Monoclinic P2SSeBr2 from first principles

P2SSeBr2 was modelled from Sb2SSeI2 (P21/m; itself made from SbSeI by substitution) by replacing I by Br, then replacing Sb by P.

We optimised the atoms and lattice with plane-wave PBE+D3(BJ) in our DFT code, keeping the symmetry. We then ran the hybrid HSE06@PBE (GPAW) on the result. For comparison we relaxed it with the machine-learned potential PET-MAD-S 1.6+D3(BJ).

Computing times, on virtual CPUs of a shared Intel Xeon (Granite Rapids) server
Method | k-points | One run
PBE+D3(BJ) (our DFT code) | 4×7×3 | 66 s on 1 CPU
r2SCAN+D3(BJ)-ATM (our DFT code) | 4×7×3 | 61 s on 1 CPU
HSE06@PBE (GPAW) | 2×4×2 | not given
PET-MAD-S 1.6+D3(BJ) | n/a | under 1 s on 1 CPU
One run is the wall time to compute the 12-atom cell from scratch, at fixed geometry with those k-points, plus any analysis of its bands, orbitals and charges, which differs between methods.

A machine-learned potential finds that this structure, once disturbed, distorts and gains at least 27 meV per atom. The formation energy's elemental references include the Br2 molecule, orthorhombic P and the S8 molecule.

The crystal is monoclinic (P21/m). Its primitive cell in POSCAR format:
P2SSeBr2
1.0
-8.0521 0 -0.0446
0 -3.6001 0
0.0532 0 9.3836
S Se P Br
2 2 4 4
Direct
0.1559 0.25 0.0368
0.8441 0.75 0.9632
0.3299 0.75 0.5361
0.6701 0.25 0.4639
0.405 0.25 0.3624
0.907 0.25 0.1234
0.595 0.75 0.6376
0.093 0.75 0.8766
0.9769 0.25 0.6872
0.0231 0.75 0.3128
0.4702 0.25 0.8237
0.5298 0.75 0.1763

Property | Method and value
Band gap (eV) | PBE+D3(BJ) gives 0.81, HSE06@PBE gives 1.47
Formation energy (eV/atom) | PBE+D3(BJ) gives −0.276, PET-MAD-S 1.6+D3(BJ) gives −0.266
Volume per atom (Å³) | PBE+D3(BJ) gives 22.67, PET-MAD-S 1.6+D3(BJ) gives 23.30
Harmonic-mean electron mass (m_e) | PBE+D3(BJ) gives 0.318

In PBE+D3(BJ) the gap is indirect; the valence edge is mainly Se p and Br p; the conduction edge is mainly P p.

At 0 K, PBE+D3(BJ) finds it unstable, with imaginary vibration at the zone centre (down to 110i cm⁻¹).